Crystal record: Nb3CoC4 (Pm-3m)

This crystal was modelled from NbB (Pnma) by replacing B by C, then replacing 25% of the Nb by Co in an ordered pattern.

The geometry is from r2SCAN (our DFT code, 500 eV cutoff) under symmetry constraints. Values from the hybrid HSE06 (our DFT code) and PBEsol (our DFT code) follow a separate relaxation.

Computing times, on virtual CPUs of a shared Intel Xeon server
Method | k-points | One run
r2SCAN (our DFT code) | 8×8×8 | 2.2 min on 2 CPUs
PBEsol (our DFT code) | 8×8×8 | 56 s on 1 CPU
r2SCAN+rVV10 (VASP) | 8×8×8 | not given
HSE06 (our DFT code) | 7×7×7 | 2 min on 6 CPUs
PBEsol+DMFT (w2dynamics) | 14×14×14 | not given
One run is the wall time to compute the 8-atom cell from scratch, at fixed geometry with those k-points, plus any analysis of its bands, orbitals and charges, which differs between methods. DMFT's k-points and times are for primitive cells, which can have fewer atoms, and one run covers its bands and all the iterations of its loop.

A machine-learned potential finds that this structure, once disturbed, distorts and gains at least 5 meV per atom. r2SCAN tends to overstate a metal's moments. The formation energy's elemental references include diamond-cubic C. HSE06 tends to make a metal's bands too wide and its moments too large, so a GGA is often nearer to measurement. Bulk Nb3CoC4 was computed with parallel spins. At its relaxed geometry under PBEsol, one antiparallel start ends within 15 meV per magnetic atom, so the true order is left open. That test may not hold for r2SCAN, which finds much larger moments.

The crystal is cubic (Pm-3m). Its primitive cell in POSCAR format:
Nb3CoC4
1.0
0 0 4.4182
3.1241 -3.1241 0
3.1241 3.1241 0
C Co Nb
4 1 3
Direct
0.25 0.5 0.25
0.25 0 0.75
0.75 0.5 0.75
0.75 0 0.25
0.25 0 0.25
0.25 0.5 0.75
0.75 0 0.75
0.75 0.5 0.25

At 0 K, PBEsol finds it unstable, with imaginary vibration at the zone centre (down to 80i cm⁻¹).

Property | Method and value
Formation energy (eV/atom) | r2SCAN gives −0.264, HSE06 gives −0.260, PBEsol gives −0.189
Spin moment per atom (μB) | r2SCAN gives 0.15, HSE06 gives 0.12, PBEsol gives 0.03
Volume per atom (Å³) | r2SCAN gives 10.78, HSE06 gives 10.63, PBEsol gives 10.49
Bulk modulus (GPa) | r2SCAN gives 293, HSE06 gives 305, PBEsol gives 310

It has no band gap in r2SCAN, and the states at the Fermi level are mainly C p and Nb d. It has none in HSE06 either. RPA@PBEsol in the program VASP has no result, as its orbitals don't keep the cell's spin state. Dynamical mean-field theory (PBEsol+DMFT in w2dynamics; U = 7.3 eV and J = 0.88 eV on Co d; U = 3 eV and J = 0.48 eV on Nb d) describes the paramagnet at 600 K. Such results depend on U and J. The paramagnet is a Fermi liquid. It has a mass enhancement of 1.3 and no large unscreened d moment.